Relaxed structures: Mo2B

In Mo2B, every B atom was replaced by C or P. Each began in the structure of Mo2B, and the atoms and the lattice relaxed within its symmetry.

Mo2B (I4/mcm), unstable to distortion according to a learned potential, relaxed in rev-vdW-DF2 (VASP):
{"group": "I4/mcm", "cell": {"a": 5.531, "c": 4.764}, "sites": [["B", "4a", 0, 0, 0.25], ["Mo", "8h", 0.1694, 0.3306, 0.5]]}

Mo2B (I4/mcm), unstable to distortion according to a learned potential, relaxed in SG4 (VASP):
{"group": "I4/mcm", "cell": {"a": 5.507, "c": 4.731}, "sites": [["B", "4a", 0, 0, 0.25], ["Mo", "8h", 0.1694, 0.3306, 0.5]]}

Mo2C (I4/mcm), relaxed in rev-vdW-DF2 (VASP):
{"group": "I4/mcm", "cell": {"a": 5.255, "c": 5.09}, "sites": [["C", "4a", 0, 0, 0.25], ["Mo", "8h", 0.1775, 0.3225, 0.5]]}

Mo2C (I4/mcm), relaxed in SG4 (VASP):
{"group": "I4/mcm", "cell": {"a": 5.232, "c": 5.037}, "sites": [["C", "4a", 0, 0, 0.25], ["Mo", "8h", 0.1775, 0.3225, 0.5]]}

Mo2C (I4/mcm), relaxed in HSE06 (our DFT code):
{"group": "I4/mcm", "cell": {"a": 5.204, "c": 5.094}, "sites": [["C", "4a", 0, 0, 0.25], ["Mo", "8h", 0.1779, 0.3221, 0.5]]}

Mo2P (I4/mcm), relaxed in PBEsol (our DFT code):
{"group": "I4/mcm", "cell": {"a": 5.708, "c": 5.082}, "sites": [["Mo", "8h", 0.1654, 0.3346, 0.5], ["P", "4a", 0, 0, 0.25]]}

Mo2P (I4/mcm), relaxed in rev-vdW-DF2 (VASP):
{"group": "I4/mcm", "cell": {"a": 5.73, "c": 5.153}, "sites": [["Mo", "8h", 0.1656, 0.3344, 0.5], ["P", "4a", 0, 0, 0.25]]}

Mo2P (I4/mcm), relaxed in SG4 (VASP):
{"group": "I4/mcm", "cell": {"a": 5.713, "c": 5.068}, "sites": [["Mo", "8h", 0.1654, 0.3346, 0.5], ["P", "4a", 0, 0, 0.25]]}

Mo2P (I4/mcm), relaxed in HSE06 (our DFT code):
{"group": "I4/mcm", "cell": {"a": 5.781, "c": 4.908}, "sites": [["Mo", "8h", 0.1607, 0.3393, 0.5], ["P", "4a", 0, 0, 0.25]]}

Mo2P (I4/mcm), held on the lattice of Mo2B, relaxed in r2SCAN (our DFT code):
{"group": "I4/mcm", "cell": {"a": 5.538, "c": 4.751}, "sites": [["Mo", "8h", 0.1609, 0.3391, 0.5], ["P", "4a", 0, 0, 0.25]]}

Mo2P (I4/mcm), held on the lattice of Mo2B, relaxed in PBEsol (our DFT code):
{"group": "I4/mcm", "cell": {"a": 5.504, "c": 4.731}, "sites": [["Mo", "8h", 0.1609, 0.3391, 0.5], ["P", "4a", 0, 0, 0.25]]}

Mo2P (I4/mcm), held on the lattice of Mo2B, relaxed in rev-vdW-DF2 (VASP):
{"group": "I4/mcm", "cell": {"a": 5.531, "c": 4.764}, "sites": [["Mo", "8h", 0.1608, 0.3392, 0.5], ["P", "4a", 0, 0, 0.25]]}

Mo2P (I4/mcm), held on the lattice of Mo2B, relaxed in SG4 (VASP):
{"group": "I4/mcm", "cell": {"a": 5.507, "c": 4.731}, "sites": [["Mo", "8h", 0.1611, 0.3389, 0.5], ["P", "4a", 0, 0, 0.25]]}

Mo2P (I4/mcm), held on the lattice of Mo2B, relaxed in HSE06 (our DFT code):
{"group": "I4/mcm", "cell": {"a": 5.519, "c": 4.719}, "sites": [["Mo", "8h", 0.1602, 0.3398, 0.5], ["P", "4a", 0, 0, 0.25]]}
